Relaxed structures: Ti3NiSi4

A uniaxial stress strained Ti3NiSi4 along [001]. Positive strain is tensile. Indices refer to the conventional cell of the ordered crystal (Pm). The atoms and the rest of the lattice relaxed, so that the only stress is the imposed one.

Ti3NiSi4 (Pm), relaxed in LDA (CP2K):
{"group": "Pm", "cell": {"a": 4.891, "b": 3.779, "c": 5.961, "beta": 102.53}, "sites": [["Ni", "1b", 0.036, 0.5, 0.8991], ["Si", "1a", 0.2305, 0, 0.5512], ["Si", "1a", 0.2778, 0, 0.9968], ["Si", "1b", 0.5684, 0.5, 0.9172], ["Si", "1b", 0.9196, 0.5, 0.4721], ["Ti", "1a", 0.7426, 0, 0.6824], ["Ti", "1a", 0.8327, 0, 0.1758], ["Ti", "1b", 0.3924, 0.5, 0.3054]]}

Ti3NiSi4 (Pm), -1.5% uniaxial strain along [001], relaxed in PBE (VASP):
{"group": "Pm", "cell": {"a": 4.978, "b": 3.873, "c": 6.018, "beta": 102.34}, "sites": [["Ni", "1b", 0.0377, 0.5, 0.8991], ["Si", "1a", 0.2281, 0, 0.5528], ["Si", "1a", 0.2797, 0, 0.9962], ["Si", "1b", 0.5672, 0.5, 0.9162], ["Si", "1b", 0.9219, 0.5, 0.4721], ["Ti", "1a", 0.7407, 0, 0.6808], ["Ti", "1a", 0.8308, 0, 0.1753], ["Ti", "1b", 0.3938, 0.5, 0.3076]]}

Ti3NiSi4 (Pm), -1.5% uniaxial strain along [001], relaxed in LDA (CP2K):
{"group": "Pm", "cell": {"a": 4.904, "b": 3.82, "c": 5.869, "beta": 103.11}, "sites": [["Ni", "1b", 0.0341, 0.5, 0.9024], ["Si", "1a", 0.2334, 0, 0.5519], ["Si", "1a", 0.2744, 0, 0.9971], ["Si", "1b", 0.5631, 0.5, 0.9103], ["Si", "1b", 0.9237, 0.5, 0.4723], ["Ti", "1a", 0.748, 0, 0.6815], ["Ti", "1a", 0.8281, 0, 0.175], ["Ti", "1b", 0.3954, 0.5, 0.3095]]}

Ti3NiSi4 (Pm), -0.75% uniaxial strain along [001], relaxed in PBE (VASP):
{"group": "Pm", "cell": {"a": 4.973, "b": 3.852, "c": 6.064, "beta": 102.01}, "sites": [["Ni", "1b", 0.039, 0.5, 0.8974], ["Si", "1a", 0.2262, 0, 0.5526], ["Si", "1a", 0.2819, 0, 0.9963], ["Si", "1b", 0.5702, 0.5, 0.9196], ["Si", "1b", 0.9196, 0.5, 0.4718], ["Ti", "1a", 0.7375, 0, 0.6812], ["Ti", "1a", 0.8333, 0, 0.1755], ["Ti", "1b", 0.3922, 0.5, 0.3056]]}

Ti3NiSi4 (Pm), -0.75% uniaxial strain along [001], relaxed in LDA (CP2K):
{"group": "Pm", "cell": {"a": 4.897, "b": 3.8, "c": 5.914, "beta": 102.83}, "sites": [["Ni", "1b", 0.035, 0.5, 0.9006], ["Si", "1a", 0.232, 0, 0.5515], ["Si", "1a", 0.2759, 0, 0.997], ["Si", "1b", 0.5657, 0.5, 0.9138], ["Si", "1b", 0.9217, 0.5, 0.4722], ["Ti", "1a", 0.7454, 0, 0.682], ["Ti", "1a", 0.8303, 0, 0.1754], ["Ti", "1b", 0.3939, 0.5, 0.3074]]}

Ti3NiSi4 (Pm), +0.75% uniaxial strain along [001], relaxed in PBE (VASP):
{"group": "Pm", "cell": {"a": 4.96, "b": 3.811, "c": 6.155, "beta": 101.35}, "sites": [["Ni", "1b", 0.0414, 0.5, 0.8947], ["Si", "1a", 0.2222, 0, 0.5522], ["Si", "1a", 0.2863, 0, 0.9962], ["Si", "1b", 0.5759, 0.5, 0.9255], ["Si", "1b", 0.9151, 0.5, 0.4714], ["Ti", "1a", 0.7313, 0, 0.6817], ["Ti", "1a", 0.8384, 0, 0.1762], ["Ti", "1b", 0.3893, 0.5, 0.302]]}

Ti3NiSi4 (Pm), +0.75% uniaxial strain along [001], relaxed in LDA (CP2K):
{"group": "Pm", "cell": {"a": 4.885, "b": 3.762, "c": 6.002, "beta": 102.3}, "sites": [["Ni", "1b", 0.0367, 0.5, 0.8981], ["Si", "1a", 0.2295, 0, 0.5507], ["Si", "1a", 0.2791, 0, 0.9965], ["Si", "1b", 0.5705, 0.5, 0.9199], ["Si", "1b", 0.918, 0.5, 0.4721], ["Ti", "1a", 0.7406, 0, 0.6828], ["Ti", "1a", 0.8346, 0, 0.1762], ["Ti", "1b", 0.3912, 0.5, 0.3037]]}

Ti3NiSi4 (Pm), +1.5% uniaxial strain along [001], relaxed in PBE (VASP):
{"group": "Pm", "cell": {"a": 4.955, "b": 3.79, "c": 6.201, "beta": 100.95}, "sites": [["Ni", "1b", 0.0428, 0.5, 0.8937], ["Si", "1a", 0.2197, 0, 0.5523], ["Si", "1a", 0.2889, 0, 0.9959], ["Si", "1b", 0.5792, 0.5, 0.9284], ["Si", "1b", 0.9126, 0.5, 0.471], ["Ti", "1a", 0.7274, 0, 0.6817], ["Ti", "1a", 0.8413, 0, 0.1767], ["Ti", "1b", 0.3879, 0.5, 0.3003]]}

Ti3NiSi4 (Pm), +1.5% uniaxial strain along [001], relaxed in LDA (CP2K):
{"group": "Pm", "cell": {"a": 4.878, "b": 3.745, "c": 6.047, "beta": 102.04}, "sites": [["Ni", "1b", 0.0373, 0.5, 0.8971], ["Si", "1a", 0.2282, 0, 0.5503], ["Si", "1a", 0.2806, 0, 0.9962], ["Si", "1b", 0.5728, 0.5, 0.9226], ["Si", "1b", 0.9162, 0.5, 0.472], ["Ti", "1a", 0.7383, 0, 0.683], ["Ti", "1a", 0.8367, 0, 0.1767], ["Ti", "1b", 0.3899, 0.5, 0.302]]}

Ti3NiSi4 (Pm), +1.5% uniaxial strain along [001], other dimensions held, relaxed in PBE (VASP):
{"group": "Pm", "cell": {"a": 4.97, "b": 3.831, "c": 6.201, "beta": 101.85}, "sites": [["Ni", "1b", 0.04, 0.5, 0.8958], ["Si", "1a", 0.2242, 0, 0.5506], ["Si", "1a", 0.2842, 0, 0.9959], ["Si", "1b", 0.5748, 0.5, 0.9254], ["Si", "1b", 0.9158, 0.5, 0.4721], ["Ti", "1a", 0.7343, 0, 0.6822], ["Ti", "1a", 0.8377, 0, 0.1768], ["Ti", "1b", 0.389, 0.5, 0.3012]]}

Ti3NiSi4 (Pm), +1.5% uniaxial strain along [001], other dimensions held, relaxed in LDA (CP2K):
{"group": "Pm", "cell": {"a": 4.895, "b": 3.78, "c": 6.047, "beta": 102.75}, "sites": [["Ni", "1b", 0.0358, 0.5, 0.8984], ["Si", "1a", 0.2307, 0, 0.5496], ["Si", "1a", 0.2776, 0, 0.9962], ["Si", "1b", 0.5705, 0.5, 0.9204], ["Si", "1b", 0.9179, 0.5, 0.4727], ["Ti", "1a", 0.7427, 0, 0.6832], ["Ti", "1a", 0.8345, 0, 0.1767], ["Ti", "1b", 0.3903, 0.5, 0.3027]]}
